Relaxed structures: SmBi2O4Br

One point defect at a time was put into SmBi2O4Br: Sm vacancy; Bi vacancy; Br-on-Bi antisite. The perfect cell has 32 atoms. Its lattice was held, and the atoms relaxed.

SmBi2O4Br (P4/mmm), spin-polarized, relaxed in PBEsol:
{"group": "P4/mmm", "cell": {"a": 3.891, "c": 9.162}, "sites": [["Bi", "2h", 0.5, 0.5, 0.2754], ["Br", "1b", 0, 0, 0.5], ["O", "4i", 0, 0.5, 0.1554], ["Sm", "1a", 0, 0, 0]]}

SmBi2O4Br (P4/mmm), spin-polarized, relaxed in r2SCAN:
{"group": "P4/mmm", "cell": {"a": 3.912, "c": 9.323}, "sites": [["Bi", "2h", 0.5, 0.5, 0.2707], ["Br", "1b", 0, 0, 0.5], ["O", "4i", 0, 0.5, 0.1541], ["Sm", "1a", 0, 0, 0]]}

A neutral Sm vacancy in SmBi2O4Br (P4/mmm), 32-atom cell, spin-polarized, relaxed in PBEsol:
{"group": "I4/mmm", "cell": {"a": 7.783, "c": 18.323}, "sites": [["Bi", "16m", 0.2458, 0.2458, 0.1356], ["Br", "4d", 0, 0.5, 0.25], ["Br", "4e", 0, 0, 0.2457], ["O", "16n", 0, 0.2438, 0.426], ["O", "16n", 0, 0.2711, 0.0809], ["Sm", "2b", 0, 0, 0.5], ["Sm", "4c", 0, 0.5, 0]]}

A neutral Bi vacancy in SmBi2O4Br (P4/mmm), 32-atom cell, spin-polarized, relaxed in PBEsol:
{"group": "I4mm", "cell": {"a": 7.783, "c": 18.323}, "sites": [["Bi", "2a", 0, 0, 0.1094], ["Bi", "2a", 0, 0, 0.6143], ["Bi", "2a", 0, 0, 0.8914], ["Bi", "4b", 0, 0.5, 0.113], ["Bi", "4b", 0, 0.5, 0.3839], ["Br", "8c", 0.249, 0.249, 0.5074], ["O", "8d", 0, 0.2403, 0.8289], ["O", "8d", 0, 0.2473, 0.172], ["O", "8d", 0, 0.2515, 0.6766], ["O", "8d", 0, 0.281, 0.314], ["Sm", "8c", 0.2474, 0.2474, 0.2519]]}

A neutral Br-on-Bi antisite in SmBi2O4Br (P4/mmm), 32-atom cell, spin-polarized, relaxed in PBEsol:
{"group": "I4mm", "cell": {"a": 7.783, "c": 18.323}, "sites": [["Bi", "2a", 0, 0, 0.1136], ["Bi", "2a", 0, 0, 0.61], ["Bi", "2a", 0, 0, 0.8897], ["Bi", "4b", 0, 0.5, 0.1131], ["Bi", "4b", 0, 0.5, 0.3937], ["Br", "2a", 0, 0, 0.3423], ["Br", "8c", 0.2479, 0.2479, 0.0025], ["O", "8d", 0, 0.248, 0.6725], ["O", "8d", 0, 0.2513, 0.1742], ["O", "8d", 0, 0.2523, 0.8297], ["O", "8d", 0, 0.2555, 0.3292], ["Sm", "8c", 0.2468, 0.2468, 0.7496]]}
